Computed properties of K2RbBiF6 (R3)

This crystal was built from Rb3BiF6 (R3) by replacing 66.7% of the Rb by K in an ordered pattern.

Method
Our DFT code relaxed the cell in r2SCAN, with our DFT code's soft PAW datasets, plane waves to 500 eV, Gaussian smearing of 0.02 eV. That geometry also served for the hybrid HSE06 (our DFT code). A copy was also relaxed with PBEsol (our DFT code).

Computing times, on virtual CPUs of a shared AMD EPYC server
Method | k-points | One run
r2SCAN (our DFT code) | 4×4×4 | 30 s on 1 CPU
PBEsol (our DFT code) | 4×4×4 | 20 s on 1 CPU
HSE06 (our DFT code) | 3×3×3 | 51 s on 1 CPU
HSE06+BSE (VASP) | 4×4×4 | not given
One run is the wall time to compute the 10-atom cell from scratch, at fixed geometry with those k-points, plus any analysis of its bands, orbitals and charges, which differs between methods. The time of a method with +BSE in its name includes its semilocal bands and screening, but not the run whose gap it borrows.

Spin-orbit coupling is left out of the properties listed below, though the crystal holds Bi.

Structure
The crystal is trigonal (R3). Its primitive cell in extended XYZ format, in Å:
10
Lattice="3.323 1.9186 5.3986 -3.323 1.9186 5.3986 0 -3.8371 5.3986" pbc="T T T"
F 2.448 -0.053 8.977
F -1.27 -2.093 8.977
F -1.178 2.146 8.977
F 0.838 -1.414 5.929
F -1.644 -0.018 5.929
F 0.806 1.432 5.929
K 0 0 16.06
K 0 0 8.099
Rb 0 0 12.428
Bi 0 0 4.456

K has 6 F at 2.60 to 2.72 Å; Rb has 6 F at 2.76 to 2.84 Å; Bi has 6 F at 2.21 to 2.33 Å.

Stability
At 0 K, r2SCAN finds no imaginary vibration at the zone centre.

Properties
Band gap (eV): r2SCAN gives 5.33, HSE06 gives 6.25, PBEsol gives 4.90
Formation energy (eV/atom): r2SCAN gives −2.834, PBEsol gives −2.654
Volume per atom (Å³): r2SCAN gives 20.65, PBEsol gives 20.81
Mean static permittivity: r2SCAN gives 5.9, PBEsol gives 6.3
Bulk modulus (GPa): PBEsol gives 26
Harmonic-mean electron mass (m_e): r2SCAN gives 1.334, PBEsol gives 1.298

In r2SCAN the valence edge is mainly F p and Bi s. Excitons were added by the Bethe-Salpeter equation (HSE06+BSE, in VASP), on PBEsol bands moved rigidly to the gap of HSE06. In tests, such excitons' binding energies lay up to 35% above those of published calculations. The ions are held still. In a polar crystal their screening weakens the real binding, at times severalfold if it is well under 1 eV. The equation's k-mesh and limited bands can put its refractive index 5% off, or 10% near the absorption edge. HSE06's gap is often 1 to 3 eV too narrow in a wide-gap crystal, and about 1 eV in a thin film, which puts the excitons too low by as much, and an index up to 15% too high. In HSE06+BSE, the lowest direct exciton's binding energy is 2.08 eV, the lowest bright exciton's energy is 4.18 eV and the mean refractive index at 589 nm is 1.61. The binding energy counts from the smallest direct gap, and that exciton is bright.